Relaxed structures: NaAgHgGeSSe3

Biaxial strain was applied to NaAgHgGeSSe3 in the (010) plane. Positive strain is tensile. Indices refer to the conventional cell of the ordered crystal (P1). The atoms and the rest of the lattice relaxed, so that the only stress is the imposed one.

NaAgHgGeSSe3 (P1), relaxed in HSE06:
8
Lattice="-5.7885 0.0426 -0.0214 0.0864 -2.3677 -5.3156 2.6427 -4.6237 5.3233" pbc="T T T"
Se -3.057 -2.703 -2.209
Se 0.141 -5.369 -0.88
Hg -1.546 -3.448 -0.117
S -0.029 -1.54 0.909
Ag 1.357 -6.384 1.321
Se -3.172 -4.074 1.934
Ge -4.501 -2.207 2.534
Na -1.794 -5.101 4.153

NaAgHgGeSSe3 (P1), -2% biaxial strain in the (010) plane, relaxed in HSE06:
8
Lattice="-5.673 0.0429 -0.0146 0.0904 -2.3199 -5.4442 2.5859 -4.534 5.4481" pbc="T T T"
Se -3 -2.605 -2.228
Se 0.184 -5.317 -0.935
Hg -1.483 -3.395 -0.167
S -0.031 -1.509 0.963
Ag 1.288 -6.236 1.391
Se -3.044 -3.999 1.949
Ge -4.393 -2.174 2.591
Na -1.868 -4.98 4.28

NaAgHgGeSSe3 (P1), -2% biaxial strain in the (010) plane, relaxed in PBEsol:
8
Lattice="-5.5984 0 0.0101 0.0958 -2.239 -5.413 2.4946 -4.4361 5.4388" pbc="T T T"
Ag -1.274 -1.63 -3.895
Se -3.04 -2.468 -2.202
Se 0.264 -5.28 -0.895
Hg -1.442 -3.365 -0.298
S -0.146 -1.504 0.984
Se -2.931 -3.985 1.905
Ge -4.341 -2.208 2.566
Na -2.029 -4.769 4.413

NaAgHgGeSSe3 (P1), -2% biaxial strain in the (010) plane, relaxed in r2SCAN:
8
Lattice="-5.6623 0.0091 -0.0008 0.0899 -2.281 -5.4429 2.541 -4.4878 5.4593" pbc="T T T"
Ag -1.292 -1.66 -3.938
Se -3.073 -2.545 -2.22
Se 0.237 -5.321 -0.928
Hg -1.475 -3.406 -0.263
S -0.091 -1.513 0.973
Se -3 -3.995 1.935
Ge -4.399 -2.208 2.575
Na -1.971 -4.869 4.372

NaAgHgGeSSe3 (P1), -1% biaxial strain in the (010) plane, relaxed in HSE06:
8
Lattice="-5.7309 0.0434 -0.0182 0.0885 -2.3472 -5.3836 2.6149 -4.5763 5.3846" pbc="T T T"
Se -3.026 -2.656 -2.223
Se 0.161 -5.342 -0.912
Hg -1.516 -3.42 -0.141
S -0.03 -1.522 0.935
Ag 1.324 -6.31 1.349
Se -3.11 -4.035 1.942
Ge -4.448 -2.188 2.562
Na -1.825 -5.043 4.213

NaAgHgGeSSe3 (P1), -1% biaxial strain in the (010) plane, relaxed in PBEsol:
8
Lattice="-5.6556 0 0.0047 0.0916 -2.2728 -5.3646 2.5252 -4.4699 5.3795" pbc="T T T"
Ag -1.267 -1.665 -3.9
Se -3.055 -2.523 -2.215
Se 0.229 -5.291 -0.877
Hg -1.49 -3.388 -0.263
S -0.14 -1.51 0.956
Se -3.004 -4.017 1.902
Ge -4.399 -2.213 2.542
Na -1.965 -4.85 4.345

NaAgHgGeSSe3 (P1), -1% biaxial strain in the (010) plane, relaxed in r2SCAN:
8
Lattice="-5.7202 0.0092 -0.0073 0.085 -2.3185 -5.3871 2.5728 -4.519 5.3887" pbc="T T T"
Ag -1.269 -1.701 -3.936
Se -3.096 -2.599 -2.24
Se 0.204 -5.33 -0.904
Hg -1.534 -3.433 -0.239
S -0.09 -1.528 0.936
Se -3.07 -4.025 1.934
Ge -4.46 -2.213 2.544
Na -1.901 -4.939 4.299

NaAgHgGeSSe3 (P1), +1% biaxial strain in the (010) plane, relaxed in HSE06:
8
Lattice="-5.8467 0.0444 -0.0245 0.0857 -2.388 -5.2465 2.6723 -4.6759 5.2613" pbc="T T T"
Se -3.085 -2.75 -2.193
Se 0.123 -5.402 -0.85
Hg -1.571 -3.476 -0.089
S -0.027 -1.556 0.884
Ag 1.393 -6.462 1.293
Se -3.232 -4.111 1.928
Ge 1.294 -2.269 2.53
Na -1.764 -5.164 4.089

NaAgHgGeSSe3 (P1), +1% biaxial strain in the (010) plane, relaxed in PBEsol:
8
Lattice="-5.7698 0 -0.0036 0.0854 -2.3364 -5.2456 2.5843 -4.543 5.2441" pbc="T T T"
Ag -1.238 -1.742 -3.89
Se -3.089 -2.64 -2.235
Se 0.16 -5.309 -0.824
Hg -1.595 -3.431 -0.186
S -0.124 -1.53 0.88
Se -3.153 -4.088 1.905
Ge 1.251 -2.228 2.492
Na -1.832 -4.998 4.195

NaAgHgGeSSe3 (P1), +1% biaxial strain in the (010) plane, relaxed in r2SCAN:
8
Lattice="-5.8357 0.0094 -0.0156 0.0793 -2.3775 -5.2518 2.6321 -4.5986 5.2432" pbc="T T T"
Ag -1.223 -1.772 -3.91
Se -3.141 -2.707 -2.251
Se 0.14 -5.361 -0.845
Hg -1.638 -3.483 -0.174
S -0.081 -1.559 0.862
Se -3.209 -4.096 1.937
Ge 1.256 -2.242 2.499
Na -1.787 -5.075 4.152

NaAgHgGeSSe3 (P1), +2% biaxial strain in the (010) plane, relaxed in HSE06:
8
Lattice="-5.9046 0.0448 -0.0256 0.0862 -2.4043 -5.1741 2.6991 -4.7296 5.1996" pbc="T T T"
Se -3.116 -2.794 -2.173
Se 0.108 -5.435 -0.816
Hg -1.597 -3.506 -0.064
S -0.027 -1.574 0.858
Ag 1.429 -6.539 1.272
Se -3.29 -4.146 1.922
Ge 1.298 -2.29 2.505
Na -1.742 -5.226 4.031

NaAgHgGeSSe3 (P1), +2% biaxial strain in the (010) plane, relaxed in PBEsol:
8
Lattice="-5.8269 0 -0.0059 0.0842 -2.3596 -5.1741 2.6119 -4.5879 5.1734" pbc="T T T"
Ag -1.223 -1.771 -3.868
Se -3.109 -2.694 -2.23
Na -4.396 -0.479 -1.051
Se 0.129 -5.329 -0.793
Hg -1.637 -3.453 -0.148
S -0.119 -1.542 0.844
Se -3.222 -4.126 1.906
Ge 1.249 -2.241 2.467

NaAgHgGeSSe3 (P1), +2% biaxial strain in the (010) plane, relaxed in r2SCAN:
8
Lattice="-5.8935 0.0095 -0.0171 0.0791 -2.3985 -5.1729 2.6591 -4.6466 5.1678" pbc="T T T"
Ag -1.198 -1.797 -3.878
Se -3.169 -2.756 -2.243
Na -4.406 -0.496 -1.086
Se 0.113 -5.386 -0.808
Hg -1.679 -3.51 -0.145
S -0.081 -1.576 0.827
Se -3.273 -4.132 1.938
Ge 1.254 -2.258 2.471

NaAgHgGeSSe3 (P1), +2% biaxial strain in the (010) plane, other dimensions held, relaxed in HSE06:
8
Lattice="-5.9046 0.0448 -0.0219 0.089 -2.4179 -5.317 2.6963 -4.7159 5.322" pbc="T T T"
Se -3.1 -2.802 -2.215
Se 0.126 -5.442 -0.876
Hg -1.579 -3.509 -0.072
S -0.016 -1.566 0.908
Ag 1.39 -6.528 1.29
Se -3.284 -4.138 1.938
Ge -4.597 -2.238 2.542
Na -1.785 -5.221 4.116

NaAgHgGeSSe3 (P1), +2% biaxial strain in the (010) plane, other dimensions held, relaxed in PBEsol:
8
Lattice="-5.8269 0 -0.0004 0.0892 -2.3563 -5.3094 2.6069 -4.5912 5.3106" pbc="T T T"
Se -3.075 -2.7 -2.242
Se 0.143 -5.347 -0.844
Hg -1.596 -3.447 -0.125
S -0.099 -1.526 0.909
Ag 1.332 -6.354 1.334
Se -3.229 -4.126 1.921
Ge -4.561 -2.238 2.542
Na -1.853 -5.078 4.204

NaAgHgGeSSe3 (P1), +2% biaxial strain in the (010) plane, other dimensions held, relaxed in r2SCAN:
8
Lattice="-5.8935 0.0095 -0.0125 0.0831 -2.3971 -5.3231 2.6551 -4.648 5.318" pbc="T T T"
Se -3.136 -2.761 -2.252
Se 0.131 -5.406 -0.873
Hg -1.629 -3.506 -0.12
S -0.055 -1.556 0.898
Ag 1.382 -6.44 1.322
Se -3.276 -4.134 1.95
Ge 1.278 -2.254 2.549
Na -1.82 -5.147 4.172
